YScAlIn3Te6 (C2)

YScAlIn3Te6 was derived from YSc2In3Te6 (C2/m) by replacing 50% of the Sc by Al in an ordered pattern.

How was it computed?
Structure relaxed by r2SCAN in the program VASP. Also run on that structure: the hybrid HSE06 (VASP). Relaxed separately: PBEsol (GPAW) and the machine-learned potential PET-OMAD-S.

Computing times, on virtual CPUs of a shared Intel Xeon server
Method | k-points | One run
r2SCAN (VASP) | 5×5×4 | not given
r2SCAN (GPAW) | 5×5×4 | 20 min on 8 CPUs
PBEsol (GPAW) | 5×5×4 | 2.4 min on 6 CPUs
LAK (VASP) | 5×5×4 | not given
mBEEF (VASP) | 5×5×4 | not given
HSE06 (VASP) | 6×6×4 | not given
PET-OMAD-S | n/a | under 1 s on 1 CPU
One run is the wall time to compute the 12-atom cell from scratch, at fixed geometry with those k-points, plus any analysis of its bands, orbitals and charges, which differs between methods. HSE06 (VASP) takes its exact exchange from every second k-point along each axis.

HSE06 tends to make a metal's bands too wide and its moments too large, so a GGA is often nearer to measurement. The density of states is a broadened average over interpolated bands, and can be 20% or more from the value at the Fermi level itself.

Where are the atoms?
The crystal is monoclinic (C2). Its primitive cell in extended XYZ format, in Å:
12
Lattice="3.7249 -6.4238 0.001 3.7249 6.4238 0.001 -2.4785 0 7.8959" pbc="T T T"
Al 3.725 -2.146 0.001
Sc 3.725 2.163 0.001
Y 3.725 6.404 0.001
In 2.486 0.079 3.949
In 2.486 -4.415 3.949
In 2.486 4.337 3.949
Te 0.143 -0.076 6.303
Te 4.828 -0.076 1.595
Te 1.238 2.297 1.62
Te 3.62 -2.219 6.2
Te 3.733 2.297 6.278
Te 1.351 -2.219 1.698

What does the calculation predict?
Property | r2SCAN | HSE06 | PBEsol | PET-OMAD-S
Formation energy (eV/atom) | −0.812 | n/a | −0.659 | −0.674
Volume per atom (Å³) | 31.49 | n/a | 29.56 | 29.55
Bulk modulus (GPa) | n/a | n/a | n/a | 34
Density of states within 0.4 eV of E_F (states/eV per atom) | 0.19 | 0.15 | 0.26 | n/a

It has no band gap in r2SCAN. It has none in HSE06 either.

What is known of its stability?
At 0 K, PET-OMAD-S finds no imaginary vibration at the zone centre. Its r2SCAN energy of mixing from YSc2In3Te6 and YAl2In3Te6 in the C2/m structure is +8 meV/atom.